Relaxed structures: Ga3AlN4

One point defect at a time was put into Ga3AlN4: N vacancy (site 3 of 4); Ga-on-Al antisite; Ga interstitial. The perfect cell has 32 atoms. Its lattice was held, and the atoms relaxed.

A neutral N vacancy (site 3 of 4) in Ga3AlN4 (P3m1), 32-atom cell, spin-polarized, relaxed in PBE (VASP):
{"group": "P3m1", "cell": {"a": 6.39, "c": 10.388}, "sites": [["Al", "1c", "2/3", "1/3", 0.9993], ["Al", "3d", 0.1637, 0.3274, 0.9973], ["Ga", "1b", "1/3", "2/3", 0.2454], ["Ga", "1b", "1/3", "2/3", 0.7685], ["Ga", "1c", "2/3", "1/3", 0.4989], ["Ga", "3d", 0.1675, 0.3349, 0.5005], ["Ga", "3d", 0.3335, 0.1668, 0.7511], ["Ga", "3d", 0.3338, 0.1669, 0.2465], ["N", "1b", "1/3", "2/3", 0.4351], ["N", "1c", "2/3", "1/3", 0.1824], ["N", "1c", "2/3", "1/3", 0.6891], ["N", "3d", 0.167, 0.334, 0.1801], ["N", "3d", 0.168, 0.3359, 0.6913], ["N", "3d", 0.3328, 0.1664, 0.4366], ["N", "3d", 0.335, 0.1675, 0.9425]]}

A neutral Ga-on-Al antisite in Ga3AlN4 (P3m1), 32-atom cell, relaxed in PBE (VASP):
{"group": "P3m1", "cell": {"a": 6.39, "c": 10.388}, "sites": [["Al", "3d", 0.5001, 0.0001, 0.9989], ["Ga", "1a", 0, 0, 0.4993], ["Ga", "1a", 0, 0, 0.9995], ["Ga", "1c", "2/3", "1/3", 0.2462], ["Ga", "1c", "2/3", "1/3", 0.7528], ["Ga", "3d", 0.1669, 0.3339, 0.7518], ["Ga", "3d", 0.1674, 0.3348, 0.2474], ["Ga", "3d", 0.5002, 0.0004, 0.4995], ["N", "1a", 0, 0, 0.1881], ["N", "1a", 0, 0, 0.6897], ["N", "1c", "2/3", "1/3", 0.4362], ["N", "1c", "2/3", "1/3", 0.9439], ["N", "3d", 0.0001, 0.5, 0.1824], ["N", "3d", 0.1669, 0.3338, 0.4372], ["N", "3d", 0.1705, 0.341, 0.9418], ["N", "3d", 0.5003, 0.0006, 0.6892]]}

A neutral Ga interstitial in Ga3AlN4 (P3m1), 32-atom cell, relaxed in PBE (VASP):
33
Lattice="0 3.1952 -5.5342 0 3.1952 5.5342 10.3882 0 0" pbc="T T T"
Ga 2.564 3.15 -3.716
N 4.569 3.169 -3.705
Ga 7.227 3.194 -3.69
N 10.364 3.168 -3.705
Ga 9.023 4.375 -3.008
Al 0.258 3.039 -1.782
N 2.086 3.141 -1.822
Ga 5.062 3.15 -1.807
N 6.972 3.131 -1.73
Ga 2.641 1.506 -0.975
N 4.519 1.516 -0.97
N 9.85 1.533 -0.96
Ga 7.797 1.591 -0.926
N 9.909 4.703 -0.946
Ga 2.613 4.774 -0.936
N 4.541 4.793 -0.943
Ga 7.74 4.764 -0.917
Al 0.258 1.574 0.756
N 6.972 1.665 0.81
N 2.086 1.59 0.864
Ga 5.062 1.608 0.864
Al 0.118 4.744 0.894
N 2.004 4.731 0.887
Ga 5.123 4.74 0.892
N 7.113 4.754 0.9
N 9.909 3.129 1.779
Ga 2.613 3.174 1.835
Ga 7.74 3.186 1.817
N 4.541 3.177 1.855
N 1.919 3.141 3.658
Al 0.053 3.164 3.671
Ga 5.218 3.164 3.671
N 7.163 3.207 3.696
